Magnetic moments of Rb3FeF5 (P4/mbm)

The starting structure is that of CsK2PdF5 (P4/mbm), with Pd replaced by Fe, K replaced by Rb, and Cs replaced by Rb.

VASP relaxed the atoms and the lattice in PBE+U, with PBE PAW potentials (F, Fe_pv, Rb_sv), a 520 eV cutoff, Gaussian smearing of 0.05 eV, U = 5.3 eV on Fe d and 3×3×4 k-points along the computed cell's own vectors. r2SCAN was run once at that geometry, with no U, from the same starting spins. The spins are collinear and spin–orbit coupling is left out, so no moment has an orbital part. An atom's moment is the part within a sphere round it, so the atoms' moments needn't add up to the cell's. In a test, such moments on V to Ni lay typically 0.2 to 0.4 μB from measured ordered moments. In a test, a search of spin orders like the one below ended with antiparallel spins for three in four known antiferromagnets, and with parallel ones for seven in eight ferromagnets.

Computing times, on virtual CPUs of a shared Intel Xeon server
Method | k-points | Work | Runs | Total CPU time
PBE+U (VASP) | 3×3×4 | 1 cell of 18 atoms, relaxed | 3 | 63 min
r2SCAN (VASP) | 3×3×4 | 1 cell of 18 atoms, fixed geometry | 1 | 57 min
A total includes any relaxation, mostly from another method's geometry, and further runs for band edges, spin states, other properties or references, whose cells and meshes can differ.

A machine-learned potential finds that the relaxed structure, once disturbed, distorts and gains about 16 meV per atom or more. The PBE+U formation energy is against the pure elements, each relaxed by the same method but with no U on Fe. It includes the fitted corrections of Wang et al. (2021) that the Materials Project uses: −0.462 eV for each F and −2.256 eV for each Fe. In a test on known compounds, such values lay typically 0.05 eV per atom from measured enthalpies, and over 0.18 in one case of ten. It doesn't show whether the crystal is stable against other compounds.

The crystal is tetragonal, P4/mbm (No. 127), with a = 7.560 Å, c = 6.613 Å. These and the sites are of the conventional cell, and the computed one has 18 atoms.

Element | Site | Position | Spin moment in PBE+U (μB) | Spin moment in r2SCAN (μB)
F | 8k | 0.1309, 0.3691, 0.2066 | 0.04 | 0.07
F | 2b | 0, 0, 1/2 | 0.00 | 0.00
Fe | 2d | 0, 1/2, 0 | 3.77 | 3.70
Rb | 4h | 0.3222, 0.1778, 1/2 | 0.00 | 0.00
Rb | 2a | 0, 0, 0 | 0.00 | 0.00

Property | Method and value
Net spin moment of the 18-atom cell | PBE+U gives 8.00 μB, r2SCAN gives 8.00 μB
Formation energy | PBE+U gives −2.778 eV/atom
Volume | PBE+U gives 21.00 Å³ per atom

In PBE+U the state given has parallel spins, and a gap at the computed k-points. Its spins started with sizes of 5 μB on Fe. The crystal was first relaxed from a start with parallel spins, and one other pattern of signs was then tried at that geometry. The first state is the one given. The other had antiparallel spins that cancel, and lay within 1 meV per atom of Fe of it, above or below. So small a difference leaves the true order open. The relaxation kept the symmetry of the atoms and their starting spins. Any distortions of under 0.02 Å were then averaged out.